Relaxed structures: SnGe3S2Se2

One point defect at a time was put into SnGe3S2Se2: Ge-on-S antisite (next to 1 Ge and 2 Sn); Sn vacancy. The perfect cell has 32 atoms. Its lattice was held, and the atoms relaxed.

A neutral Ge-on-S antisite (next to 1 Ge and 2 Sn) in SnGe3S2Se2 (Pm), 32-atom cell, relaxed in rVV10:
32
Lattice="8.9205 0 -0.0353 4.4602 -7.8406 -0.0176 -4.4175 0 -11.1912" pbc="T T T"
Sn 0.654 -5.797 -10.092
Sn 5.115 -2.043 -10.11
Sn 5.026 -5.946 -9.827
Sn 0.565 -1.895 -9.809
S 6.83 -3.994 -9.515
S 2.369 -3.847 -9.498
S 2.381 0 -9.453
Ge -2.114 0 -9.302
Se 8.994 -5.907 -7.246
Se 4.534 -1.934 -7.228
Se 4.564 -5.823 -7.063
Ge 7.219 -3.981 -7.07
Ge 2.759 -3.859 -7.052
Se 0.104 -2.017 -7.045
Ge 2.803 0 -7.027
Ge -1.516 0 -6.822
Ge 5.996 -5.879 -4.258
Ge 10.463 -5.879 -4.303
Ge 6.002 -1.962 -4.286
Ge 1.536 -1.961 -4.24
S 4.408 -3.935 -3.95
S 8.868 -3.906 -3.968
S 4.425 0 -3.988
S -0.032 0 -3.872
Se 6.705 -5.889 -1.682
Se 11.098 -5.879 -1.691
Se 2.244 -1.951 -1.664
Se 6.638 -1.961 -1.673
Ge 4.01 0 -1.591
Ge 3.965 -3.937 -1.529
Ge 8.426 -3.903 -1.547
Ge -0.545 0 -1.472

A neutral Sn vacancy in SnGe3S2Se2 (Pm), 32-atom cell, relaxed in rVV10:
31
Lattice="8.9205 0 -0.0353 4.4602 -7.8406 -0.0176 -4.4175 0 -11.1912" pbc="T T T"
Sn 5.236 -5.88 -9.955
Sn 0.825 -2.051 -9.911
Sn 5.285 -1.869 -9.929
S 2.756 -3.879 -9.619
S -1.704 -0.042 -9.602
S 7.017 -7.838 -9.506
S 7.017 -3.923 -9.506
Ge 2.899 -3.885 -7.32
Ge -1.561 -0.035 -7.302
Ge 7.341 -7.79 -7.108
Se 9.109 -5.88 -7.133
Ge 7.341 -3.971 -7.108
Se 4.581 -5.88 -7.04
Se 0.191 -2.019 -7.004
Se 4.651 -1.901 -7.022
Ge 10.158 -5.88 -4.454
Ge 5.825 -1.977 -4.213
Ge 1.364 -1.944 -4.196
Ge 5.9 -5.88 -4.137
S 8.656 -3.906 -3.959
S 4.275 -7.838 -3.884
S 4.275 -3.922 -3.884
S 4.196 -0.014 -3.942
Se 11.022 -5.88 -1.625
Se 2.112 -1.981 -1.565
Se 6.572 -1.939 -1.583
Ge 3.872 -7.8 -1.457
Ge 8.29 -7.815 -1.544
Se 6.511 -5.88 -1.543
Ge 3.872 -3.961 -1.457
Ge 8.29 -3.946 -1.544
